Relaxed structures: Mg5ZnO6

The amount of Cu in Mg5ZnO6 was varied, by putting it in place of one Mg atom (site 2 of 3) in cells of 24 and 12 atoms. In each cell the atoms and the lattice relaxed.

Cu substituting for Mg (site 2 of 3) in Mg5ZnO6 (C2/m), 10% Cu, spin-polarized, relaxed in r2SCAN (VASP):
24
Lattice="-1.7125 2.9642 4.8338 1.7634 3.0163 -4.8478 -7.7741 -1.5613 0.0244" pbc="T T T"
O -2.54 2.965 -3.597
Mg -3.989 1.453 -3.185
O -5.371 2.951 -2.826
Zn 0.882 3.032 -2.431
O -0.612 1.528 -2.008
Cu -2.002 2.979 -1.617
O -3.526 1.361 -1.168
O -3.409 4.435 -1.205
Mg -4.92 -0.058 -0.79
Mg -4.851 2.921 -0.798
O -6.321 1.438 -0.364
O -6.261 4.438 -0.356
Mg 0.009 1.504 -0.008
Mg 0.039 4.497 -0.035
O -1.426 2.993 0.331
O -1.441 -0.008 0.38
Mg -2.86 1.469 0.807
Mg -2.833 4.459 0.807
O -4.286 2.942 1.218
Mg -5.722 1.43 1.633
O -7.155 2.905 2.011
Zn -8.578 1.432 2.44
O -2.231 1.588 2.791
Mg -3.736 2.955 3.224

Cu substituting for Mg (site 2 of 3) in Mg5ZnO6 (C2/m), 10% Cu, spin-polarized, relaxed in PBEsol (VASP):
24
Lattice="-1.7269 2.9859 4.8674 1.7271 2.986 -4.8673 -7.7585 -1.4933 0.0046" pbc="T T T"
Mg -3.998 1.497 -3.229
O -5.417 2.987 -2.843
Zn 0.857 2.988 -2.437
O -0.587 1.472 -2.028
Cu -2.029 2.986 -1.624
O -3.477 1.467 -1.204
Mg -4.918 0.002 -0.818
Mg -4.876 2.984 -0.808
O -6.322 1.494 -0.379
O -6.318 4.478 -0.376
Mg -0.01 1.497 -0.006
Mg -0.005 4.475 -0.007
O -1.443 0.001 0.381
O -1.44 2.985 0.399
Mg -2.869 1.491 0.815
Mg -2.868 4.481 0.815
O -4.309 0 1.201
O -4.303 2.986 1.22
Mg -5.722 1.489 1.637
O -7.152 2.984 2.018
Zn -8.59 1.49 2.448
O -2.313 1.514 2.838
Mg -3.754 2.986 3.243
O -5.203 1.518 3.664

Cu substituting for Mg (site 2 of 3) in Mg5ZnO6 (C2/m), 20% Cu, spin-polarized, relaxed in r2SCAN (VASP):
12
Lattice="0 3.0046 0 -1.7733 0 4.8107 7.81 -1.5023 -0.0601" pbc="T T T"
O 6.343 1.502 0.241
Mg 4.919 0 0.756
O 3.475 1.502 1.241
Mg 2.023 0 1.634
O 0.588 1.502 1.969
Zn -0.856 0 2.406
O 5.558 0 2.701
Cu 4.006 1.502 3.157
O 2.457 0 3.635
Mg 1.098 1.502 4.005
O -0.314 0 4.452
Mg 6.036 0 4.712

Cu substituting for Mg (site 2 of 3) in Mg5ZnO6 (C2/m), 20% Cu, spin-polarized, relaxed in PBEsol (VASP):
12
Lattice="0 2.9936 0 -1.7418 0 4.8501 7.7731 -1.4968 -0.0229" pbc="T T T"
O 6.325 1.497 0.351
Mg 4.898 0 0.792
O 3.458 1.497 1.206
Mg 2.044 0 1.638
O 0.602 1.497 2.002
Zn -0.844 0 2.427
O 5.484 0 2.787
Cu 4.001 1.497 3.214
O 2.516 0 3.657
Mg 1.117 1.497 4.034
O -0.301 0 4.473
Mg 6.017 0 4.806
